Relaxed structures from a DFT study of Ir on Al's site in AlN (P63mc)

They can include metastable forms, forms that only their symmetry keeps from distorting, and reference structures, such as a clean host or a free molecule. Many lattices were held, and may come from another functional.

A supercell with the defect (35 Al, 1 Ir and 36 N atoms, charge +2), relaxed in r2SCAN:
72
Lattice="9.3154 0 0 4.6577 8.0673 0 0 0 9.952" pbc="T T T"
Al 3.167 1.822 0.045
Al 6.148 1.822 0.045
Al 4.657 4.482 0.008
Al 7.706 4.52 0.045
Al 10.924 4.52 0.045
Al 6.215 7.102 0.045
Al 12.415 7.102 0.045
Al 9.315 7.171 0.017
N 3.107 1.794 1.916
N 6.207 1.793 1.916
N 9.315 1.792 1.868
N 4.657 4.481 1.9
N 7.76 4.483 1.916
N 10.87 4.483 1.916
N 6.21 7.168 1.916
N 9.315 7.171 1.906
N 12.42 7.168 1.916
Al 1.583 0.878 2.511
Al 4.657 0.887 2.514
Al 7.731 0.878 2.511
Al 3.113 3.59 2.514
Al 6.201 3.59 2.514
Al 9.315 3.621 2.511
Al 4.657 6.264 2.514
Al 7.77 6.279 2.514
Al 10.86 6.279 2.514
N 1.542 0.902 4.404
N 4.657 0.893 4.399
N 7.773 0.902 4.404
N 3.108 3.587 4.399
N 6.206 3.587 4.399
N 9.315 3.573 4.404
N 4.657 6.27 4.399
N 7.765 6.276 4.399
N 10.865 6.276 4.399
Al 3.115 1.8 4.975
Al 6.2 1.8 4.975
Al 9.315 1.793 4.995
Al 4.657 4.482 4.993
Al 7.751 4.486 4.975
Al 10.879 4.486 4.975
Al 6.208 7.158 4.975
Al 9.315 7.171 4.99
Al 12.422 7.158 4.975
N 3.112 1.797 6.875
N 6.203 1.798 6.876
N 4.657 4.482 6.892
N 7.754 4.485 6.875
N 10.876 4.485 6.876
N 6.209 7.162 6.876
N 9.315 7.171 6.888
N 12.421 7.162 6.875
N 9.315 1.793 6.959
Al 1.589 0.875 7.39
Al 7.726 0.875 7.39
Al 9.315 3.628 7.39
Al 4.657 0.894 7.457
Al 3.108 3.587 7.462
Al 6.206 3.587 7.462
Al 4.657 6.27 7.462
Al 7.764 6.275 7.457
Al 10.866 6.275 7.457
N 1.625 0.855 9.339
N 7.69 0.854 9.339
N 9.315 3.668 9.339
N 4.657 0.891 9.364
N 3.1 3.583 9.371
N 6.214 3.583 9.371
N 4.657 6.279 9.371
N 7.766 6.277 9.364
N 10.863 6.277 9.364
Ir 9.315 1.792 9.793

A supercell with the defect (95 Al, 1 Ir and 96 N atoms, charge +2), relaxed in r2SCAN:
192
Lattice="12.4205 0 0 6.2102 10.7565 0 0 0 14.928" pbc="T T T"
Al 3.181 1.825 0.042
Al 6.209 1.795 0.011
Al 9.237 1.824 0.042
Al 4.671 4.49 0.009
Al 7.751 4.49 0.009
Al 10.805 4.533 0.04
Al 14.038 4.532 0.042
Al 6.211 7.157 0.009
Al 9.315 7.171 0.009
Al 12.419 7.179 0.012
Al 15.527 7.169 0.01
Al 7.777 9.78 0.04
Al 17.065 9.777 0.042
Al 10.874 9.855 0.012
Al 13.965 9.855 0.012
N 12.42 1.792 1.847
N 3.109 1.796 1.912
N 6.21 1.792 1.904
N 9.31 1.795 1.912
N 4.656 4.481 1.904
N 7.764 4.481 1.904
N 10.863 4.484 1.911
N 13.978 4.484 1.912
N 6.21 7.172 1.904
N 9.316 7.171 1.904
N 12.42 7.169 1.907
N 15.525 7.171 1.904
N 7.763 9.855 1.91
N 10.866 9.86 1.907
N 13.974 9.86 1.907
N 17.077 9.854 1.911
Al 1.585 0.878 2.503
Al 4.668 0.891 2.512
Al 7.752 0.891 2.512
Al 10.836 0.878 2.503
Al 3.115 3.591 2.519
Al 6.211 3.587 2.503
Al 9.307 3.591 2.519
Al 12.421 3.623 2.503
Al 4.659 6.274 2.503
Al 7.763 6.274 2.502
Al 10.867 6.287 2.512
Al 13.974 6.286 2.512
Al 6.211 8.953 2.518
Al 9.325 8.957 2.511
Al 12.42 8.964 2.503
Al 15.515 8.957 2.512
N 1.543 0.902 4.385
N 4.656 0.897 4.401
N 7.765 0.897 4.401
N 10.878 0.902 4.385
N 3.105 3.586 4.405
N 6.211 3.586 4.395
N 9.317 3.586 4.404
N 12.421 3.574 4.385
N 4.658 6.275 4.395
N 7.764 6.275 4.395
N 10.869 6.273 4.401
N 13.973 6.273 4.401
N 6.211 8.965 4.404
N 9.314 8.966 4.4
N 12.421 8.964 4.396
N 15.528 8.966 4.401
Al 3.106 1.794 4.995
Al 6.21 1.795 4.993
Al 9.315 1.794 4.995
Al 12.42 1.793 5.008
Al 4.661 4.484 4.992
Al 7.76 4.484 4.992
Al 10.867 4.482 4.995
Al 13.974 4.482 4.995
Al 6.21 7.167 4.992
Al 9.313 7.17 4.993
Al 12.42 7.173 4.993
Al 15.528 7.17 4.993
Al 7.762 9.859 4.995
Al 10.87 9.859 4.993
Al 13.971 9.859 4.993
Al 17.079 9.859 4.995
N 3.1 1.789 6.892
N 6.21 1.793 6.886
N 9.32 1.789 6.892
N 12.42 1.792 6.902
N 4.658 4.482 6.886
N 7.762 4.482 6.886
N 10.873 4.479 6.892
N 13.967 4.479 6.892
N 6.21 7.17 6.886
N 9.314 7.17 6.886
N 12.42 7.171 6.886
N 15.526 7.17 6.886
N 7.762 9.865 6.892
N 10.868 9.859 6.886
N 13.972 9.859 6.886
N 17.078 9.865 6.892
Al 1.554 0.896 7.488
Al 4.66 0.894 7.471
Al 7.76 0.894 7.471
Al 10.867 0.896 7.488
Al 3.108 3.587 7.471
Al 6.21 3.586 7.474
Al 9.313 3.587 7.471
Al 12.42 3.587 7.488
Al 4.658 6.274 7.474
Al 7.762 6.274 7.474
Al 10.868 6.278 7.472
Al 13.973 6.278 7.471
Al 6.21 8.961 7.471
Al 9.319 8.962 7.472
Al 12.42 8.964 7.474
Al 15.522 8.962 7.471
N 1.55 0.898 9.403
N 4.66 0.895 9.37
N 7.761 0.895 9.37
N 10.871 0.898 9.403
N 3.109 3.588 9.37
N 6.211 3.586 9.373
N 9.313 3.588 9.371
N 12.421 3.583 9.403
N 4.658 6.275 9.373
N 7.763 6.275 9.373
N 10.869 6.277 9.371
N 13.973 6.277 9.371
N 6.211 8.961 9.371
N 9.318 8.963 9.371
N 12.421 8.964 9.373
N 15.524 8.963 9.371
Al 3.12 1.799 9.945
Al 9.3 1.799 9.945
Al 10.855 4.492 9.946
Al 13.986 4.492 9.945
Al 7.765 9.844 9.946
Al 17.076 9.843 9.945
Al 6.21 1.794 9.952
Al 12.42 1.793 9.957
Al 4.662 4.485 9.955
Al 7.759 4.485 9.956
Al 6.21 7.166 9.956
Al 9.314 7.17 9.953
Al 12.42 7.173 9.954
Al 15.527 7.17 9.953
Al 10.87 9.859 9.954
Al 13.971 9.859 9.953
N 3.118 1.8 11.851
N 6.209 1.795 11.855
N 9.301 1.8 11.851
N 12.419 1.792 11.949
N 4.659 4.483 11.859
N 7.761 4.483 11.859
N 10.855 4.489 11.853
N 13.985 4.489 11.852
N 6.21 7.169 11.859
N 9.314 7.17 11.856
N 12.42 7.17 11.857
N 15.527 7.169 11.856
N 7.763 9.845 11.853
N 17.077 9.844 11.851
N 10.867 9.86 11.857
N 13.973 9.86 11.857
Al 1.597 0.872 12.359
Al 4.669 0.893 12.434
Al 7.751 0.893 12.434
Al 10.823 0.87 12.357
Al 3.116 3.592 12.436
Al 6.21 3.586 12.44
Al 9.305 3.591 12.437
Al 12.421 3.636 12.359
Al 4.658 6.275 12.44
Al 7.763 6.275 12.44
Al 10.865 6.286 12.435
Al 13.976 6.286 12.434
Al 6.21 8.952 12.437
Al 9.324 8.956 12.435
Al 12.42 8.964 12.441
Al 15.517 8.955 12.434
N 10.786 0.85 14.31
N 1.632 0.854 14.311
N 4.662 0.891 14.339
N 7.757 0.891 14.339
N 3.105 3.586 14.345
N 6.211 3.583 14.344
N 9.318 3.585 14.345
N 12.423 3.674 14.311
N 4.656 6.277 14.344
N 7.766 6.277 14.344
N 10.87 6.281 14.339
N 13.97 6.281 14.339
N 6.211 8.967 14.345
N 9.322 8.963 14.339
N 12.42 8.964 14.343
N 15.518 8.962 14.339
Ir 12.417 1.789 14.739

A supercell with the defect (35 Al, 1 Ir and 36 N atoms, charge +2), relaxed in HSE06 with r2SCAN's correction to the forces for the k-mesh:
72
Lattice="9.3133 0 0 4.6567 8.0656 0 0 0 9.9491" pbc="T T T"
Al 3.167 1.822 0.046
Al 6.147 1.823 0.046
Al 4.657 4.481 0.008
Al 7.704 4.52 0.046
Al 10.923 4.52 0.046
Al 6.214 7.1 0.046
Al 12.413 7.1 0.046
Al 9.314 7.17 0.018
N 9.311 1.79 1.85
N 3.104 1.791 1.916
N 6.204 1.791 1.916
N 4.654 4.478 1.899
N 7.756 4.48 1.916
N 10.865 4.48 1.916
N 6.206 7.164 1.916
N 9.311 7.167 1.906
N 12.415 7.164 1.916
Al 1.582 0.879 2.508
Al 4.656 0.887 2.514
Al 7.731 0.879 2.508
Al 3.113 3.589 2.514
Al 6.2 3.589 2.514
Al 9.313 3.619 2.508
Al 4.656 6.263 2.514
Al 7.769 6.278 2.514
Al 10.857 6.278 2.514
N 1.543 0.905 4.402
N 4.659 0.895 4.398
N 7.775 0.905 4.402
N 3.11 3.589 4.398
N 6.208 3.589 4.398
N 9.316 3.574 4.402
N 4.659 6.271 4.398
N 7.766 6.277 4.398
N 10.866 6.277 4.398
Al 3.114 1.8 4.974
Al 6.199 1.8 4.974
Al 9.314 1.793 4.995
Al 4.657 4.481 4.992
Al 7.75 4.486 4.974
Al 10.877 4.486 4.974
Al 6.207 7.157 4.974
Al 9.314 7.17 4.989
Al 12.42 7.157 4.974
N 3.109 1.795 6.874
N 6.199 1.795 6.874
N 4.654 4.479 6.891
N 7.751 4.482 6.874
N 10.871 4.482 6.874
N 6.206 7.159 6.874
N 9.311 7.167 6.887
N 12.416 7.159 6.874
N 9.311 1.79 6.964
Al 1.59 0.874 7.388
Al 7.723 0.874 7.388
Al 9.313 3.629 7.388
Al 4.657 0.894 7.455
Al 3.108 3.586 7.46
Al 6.205 3.587 7.46
Al 4.656 6.269 7.46
Al 7.763 6.274 7.454
Al 10.864 6.274 7.455
N 1.618 0.861 9.341
N 7.701 0.862 9.341
N 9.315 3.66 9.342
N 4.659 0.894 9.362
N 3.102 3.584 9.369
N 6.215 3.584 9.369
N 4.659 6.28 9.369
N 7.768 6.278 9.362
N 10.864 6.278 9.362
Ir 9.314 1.793 9.785

A supercell with the defect (35 Al, 1 Ir and 36 N atoms, charge +2), relaxed in PBEsol with r2SCAN's correction to the forces for the k-mesh:
72
Lattice="9.3391 0 0 4.6695 8.0879 0 0 0 9.9644" pbc="T T T"
Al 3.175 1.828 0.05
Al 6.165 1.828 0.049
Al 4.67 4.494 0.006
Al 7.726 4.532 0.049
Al 10.953 4.531 0.049
Al 6.231 7.121 0.049
Al 12.448 7.121 0.05
Al 9.339 7.189 0.017
N 9.336 1.795 1.832
N 3.113 1.797 1.924
N 6.22 1.797 1.923
N 4.667 4.491 1.903
N 7.776 4.493 1.923
N 10.896 4.493 1.923
N 6.224 7.183 1.923
N 9.336 7.187 1.91
N 12.449 7.183 1.924
Al 1.58 0.885 2.505
Al 4.669 0.888 2.519
Al 7.758 0.884 2.505
Al 3.122 3.6 2.518
Al 6.217 3.6 2.518
Al 9.339 3.622 2.505
Al 4.669 6.28 2.518
Al 7.791 6.295 2.519
Al 10.886 6.295 2.519
N 1.546 0.909 4.408
N 4.672 0.897 4.408
N 7.798 0.909 4.408
N 3.12 3.6 4.407
N 6.224 3.6 4.407
N 9.342 3.582 4.408
N 4.673 6.288 4.407
N 7.789 6.295 4.408
N 10.895 6.295 4.408
Al 3.122 1.805 4.979
Al 6.217 1.805 4.979
Al 9.339 1.798 5.005
Al 4.67 4.494 5.001
Al 7.772 4.498 4.979
Al 10.907 4.498 4.979
Al 6.224 7.178 4.98
Al 9.339 7.19 4.998
Al 12.454 7.178 4.979
N 3.118 1.8 6.884
N 6.216 1.801 6.885
N 4.667 4.491 6.904
N 7.771 4.495 6.885
N 10.901 4.494 6.885
N 6.222 7.177 6.885
N 9.336 7.187 6.9
N 12.45 7.177 6.884
N 9.336 1.795 6.985
Al 1.597 0.875 7.403
Al 7.741 0.875 7.403
Al 9.339 3.641 7.403
Al 4.669 0.897 7.465
Al 3.116 3.596 7.471
Al 6.222 3.596 7.472
Al 4.669 6.286 7.472
Al 7.784 6.291 7.466
Al 10.894 6.291 7.465
N 1.63 0.861 9.354
N 4.672 0.896 9.376
N 7.714 0.859 9.354
N 3.111 3.594 9.384
N 6.234 3.594 9.384
N 9.342 3.678 9.355
N 4.673 6.299 9.384
N 7.79 6.295 9.376
N 10.894 6.295 9.376
Ir 9.339 1.797 9.766
